Triclinic C14H14PtO16 from first principles

C14H14PtO16 was modelled from C14H14NiO16 (P-1) by replacing Ni by Pt.

How was it computed?
Our DFT code relaxed the cell in r2SCAN+rVV10, with our DFT code's soft PAW datasets, plane waves to 500 eV, Gaussian smearing of 0.02 eV. That geometry also served for the hybrid HSE06 (our DFT code).

Computing times, on virtual CPUs of a shared AMD EPYC server
Method | k-points | One run
r2SCAN+rVV10 (our DFT code) | 6×6×2 | 2.4 min on 2 CPUs
r2SCAN+rVV10 (VASP) | 6×6×2 | not given
OFR2 (VASP) | 6×6×2 | not given
r2SCAN (VASP) | 6×6×2 | not given
DD-r2SCANH (our DFT code) | 2×2×1 | 1.8 min on 1 CPU
HSE06 (our DFT code) | 5×5×2 | 2.7 min on 6 CPUs
One run is the wall time to compute the 45-atom cell from scratch, at fixed geometry with those k-points, plus any analysis of its bands, orbitals and charges, which differs between methods. One run of DD-r2SCANH (our DFT code) leaves out the run for its permittivity. Semilocal runs correct the energies, forces and stresses of HSE06 (our DFT code) for a coarse k-mesh, and a single run's time leaves them out.

An atom moved by 0.9 Å as the cell relaxed, so its bonds may not be those that it was built with. The cell's proportions changed by 66% as it relaxed. Spin-orbit coupling is left out of the properties listed below, though the crystal holds Pt. The formation energy's elemental references include diamond-cubic C. The HSE06 k-mesh is coarse, which can put its gap about 0.05 eV off.

Where are the atoms?
Triclinic, P-1 (No. 2), with a = 5.145 Å, b = 6.525 Å, c = 12.630 Å, α = 83.5°, β = 89.6°, γ = 83.1°
H 2i (0.286, 0.575, 0.0480), 2i (0.659, 0.045, 0.7796), 2i (0.240, 0.022, 0.9203), 2i (0.518, 0.561, 0.3166), 2i (0.297, 0.688, 0.3726), 2i (0.143, 0.266, 0.5310), 2i (0.318, 0.377, 0.4352)
C 2i (0.897, 0.038, 0.3356), 2i (0.027, 0.176, 0.2539), 2i (0.003, 0.496, 0.8393), 2i (0.220, 0.458, 0.1066), 2i (0.365, 0.253, 0.1263), 2i (0.250, 0.113, 0.2036), 2i (0.188, 0.301, 0.8549)
O 2i (0.698, 0.130, 0.3788), 2i (0.012, 0.148, 0.6462), 2i (0.098, 0.631, 0.7648), 2i (0.599, 0.707, 0.1879), 2i (0.104, 0.149, 0.9177), 2i (0.573, 0.203, 0.0780), 2i (0.430, 0.567, 0.3847), 2i (0.229, 0.249, 0.4623)
Pt 1f (1/2, 0, 1/2)

What does the calculation predict?
Band gap (eV): r2SCAN+rVV10 gives 1.93, HSE06 gives 2.98
Formation energy (eV/atom): r2SCAN+rVV10 gives −0.742
Volume per atom (Å³): r2SCAN+rVV10 gives 9.29

In r2SCAN+rVV10 the gap is direct; the valence edge is mainly Pt d and O p; the conduction edge is mainly C p and O p. The hybrid DD-r2SCANH in our DFT code disagrees on the band gap, giving 4.48 eV. Local-orbital vdW-DF in the program SIESTA disagrees on the volume per atom, giving 10.07 Å³.

What is known of its stability?
At 0 K, rVV10 in our DFT code finds no imaginary vibration at the zone centre.